Relaxed structures: La2ScGe2

Films of La2ScGe2 with (100) faces were cut to different thicknesses. Each has the bulk's composition, and bare surfaces. Indices refer to the conventional cell of the ordered crystal (P4/mbm). The in-plane lattice was held at the bulk's, and all atoms relaxed.

The (100) surface of La2ScGe2 (P4/mbm), 7.5 Å film, relaxed in r2SCAN:
10
Lattice="7.5622 0 0 0 4.5836 0 0 0 19.3558" pbc="T T F"
La 4.864 0 6.47
Ge 2.883 2.292 6.92
Sc 0.159 2.292 7.872
Ge 4.772 2.292 8.681
La 2.446 0 9.151
La 6.227 0 10.205
Ge 0.991 2.292 10.675
Sc 3.94 2.292 11.484
Ge 6.664 2.292 12.436
La 1.083 0 12.885

The (100) surface of La2ScGe2 (P4/mbm), 7.5 Å film, relaxed in PBEsol:
10
Lattice="7.4648 0 0 0 4.5178 0 0 0 19.3558" pbc="T T F"
La 4.827 0 6.506
Ge 2.839 2.259 6.937
Sc 0.131 2.259 7.902
Ge 4.715 2.259 8.696
La 2.418 0 9.147
La 6.15 0 10.208
Ge 0.983 2.259 10.66
Sc 3.863 2.259 11.453
Ge 6.571 2.259 12.419
La 1.095 0 12.849

The (100) surface of La2ScGe2 (P4/mbm), 11.2 Å film, relaxed in r2SCAN:
15
Lattice="7.5622 0 0 0 4.5836 0 0 0 23.0881" pbc="T T F"
La 4.964 0 6.442
Ge 3.003 2.292 6.856
Sc 0.244 2.292 7.891
Ge 4.858 2.292 8.651
La 2.522 0 9.078
La 6.284 0 10.212
Ge 1.017 2.292 10.557
Sc 3.781 2.292 11.544
Ge 6.545 2.292 12.531
La 1.278 0 12.876
La 5.041 0 14.01
Ge 2.704 2.292 14.437
Sc 7.318 2.292 15.197
Ge 4.559 2.292 16.233
La 2.598 0 16.646

The (100) surface of La2ScGe2 (P4/mbm), 11.2 Å film, relaxed in PBEsol:
15
Lattice="7.4648 0 0 0 4.5178 0 0 0 23.0881" pbc="T T F"
La 4.872 0 6.507
Ge 2.902 2.259 6.919
Sc 0.176 2.259 7.933
Ge 4.757 2.259 8.696
La 2.451 0 9.124
La 6.175 0 10.223
Ge 0.958 2.259 10.599
Sc 3.732 2.259 11.544
Ge 6.506 2.259 12.489
La 1.29 0 12.865
La 5.014 0 13.964
Ge 2.708 2.259 14.392
Sc 7.289 2.259 15.155
Ge 4.562 2.259 16.17
La 2.593 0 16.581

The (100) surface of La2ScGe2 (P4/mbm), 14.9 Å film, relaxed in r2SCAN:
20
Lattice="7.5622 0 0 0 4.5836 0 0 0 26.8205" pbc="T T F"
La 4.906 0 6.403
Ge 2.943 2.292 6.839
Sc 0.179 2.292 7.838
Ge 4.808 2.292 8.616
La 2.458 0 9.056
La 6.227 0 10.185
Ge 0.94 2.292 10.534
Sc 3.751 2.292 11.57
Ge 6.54 2.292 12.497
La 1.277 0 12.827
La 5.058 0 13.993
Ge 2.759 2.292 14.323
Sc 7.533 2.292 15.25
Ge 4.721 2.292 16.287
La 2.446 0 16.636
La 6.239 0 17.764
Ge 1.026 2.292 18.204
Sc 3.96 2.292 18.983
Ge 6.724 2.292 19.982
La 1.125 0 20.418

The (100) surface of La2ScGe2 (P4/mbm), 14.9 Å film, relaxed in PBEsol:
20
Lattice="7.4648 0 0 0 4.5178 0 0 0 26.8205" pbc="T T F"
La 4.84 0 6.502
Ge 2.87 2.259 6.929
Sc 0.141 2.259 7.918
Ge 4.732 2.259 8.697
La 2.417 0 9.126
La 6.149 0 10.223
Ge 0.923 2.259 10.604
Sc 3.725 2.259 11.577
Ge 6.504 2.259 12.491
La 1.29 0 12.851
La 5.023 0 13.97
Ge 2.772 2.259 14.329
Sc 7.457 2.259 15.243
Ge 4.655 2.259 16.216
La 2.417 0 16.597
La 6.15 0 17.695
Ge 1 2.259 18.123
Sc 3.873 2.259 18.902
Ge 6.603 2.259 19.892
La 1.107 0 20.319
